Relaxed structures: Mo

In pure Mo, a fraction x of the Mo atoms was replaced by W. Every composition used one cell of 4 atoms, and the atoms and the lattice relaxed.

Mo3W (Fm-3m), relaxed in PBEsol (VASP):
{"group": "Fm-3m", "cell": {"a": 6.274}, "sites": [["Mo", "4b", 0, 0, 0.5], ["Mo", "8c", 0.25, 0.25, 0.25], ["W", "4a", 0, 0, 0]]}

MoW3 (Fm-3m), relaxed in PBEsol (VASP):
{"group": "Fm-3m", "cell": {"a": 6.3}, "sites": [["Mo", "4a", 0, 0, 0], ["W", "4b", 0, 0, 0.5], ["W", "8c", 0.25, 0.25, 0.25]]}

W (Im-3m), relaxed in SCAN (VASP):
{"group": "Im-3m", "cell": {"a": 3.14}, "sites": [["W", "2a", 0, 0, 0]]}
